Relaxed structures: CdBiS2Br

In CdBiS2Br, every Bi atom was replaced by In or Sb. Each began in the structure of CdBiS2Br, and the atoms and the lattice relaxed within its symmetry.

CdSbS2Br (C2/m), relaxed in r2SCAN (VASP):
{"group": "C2/m", "cell": {"a": 13.06, "b": 3.943, "c": 9.799, "beta": 91.6}, "sites": [["Br", "4i", 0.1342, 0.5, 0.9253], ["Cd", "2a", 0, 0, 0], ["Cd", "2c", 0, 0, 0.5], ["S", "4i", 0.0845, 0, 0.2609], ["S", "4i", 0.1456, 0.5, 0.55], ["Sb", "4i", 0.2124, 0.5, 0.315]]}

CdInS2Br (C2/m), held on the lattice of CdBiS2Br, relaxed in r2SCAN (VASP):
{"group": "C2/m", "cell": {"a": 13.073, "b": 4.032, "c": 9.653, "beta": 91.55}, "sites": [["Br", "4i", 0.1365, 0.5, 0.9535], ["Cd", "2a", 0, 0, 0], ["Cd", "2c", 0, 0, 0.5], ["In", "4i", 0.2096, 0.5, 0.3472], ["S", "4i", 0.0938, 0, 0.2744], ["S", "4i", 0.1531, 0.5, 0.5973]]}

CdInS2Br (C2/m), held on the lattice of CdBiS2Br, relaxed in PBE (GPAW):
{"group": "C2/m", "cell": {"a": 13.251, "b": 4.064, "c": 9.672, "beta": 91.82}, "sites": [["Br", "4i", 0.1361, 0.5, 0.9626], ["Cd", "2a", 0, 0, 0], ["Cd", "2c", 0, 0, 0.5], ["In", "4i", 0.2076, 0.5, 0.3508], ["S", "4i", 0.0911, 0, 0.2784], ["S", "4i", 0.1562, 0.5, 0.6032]]}
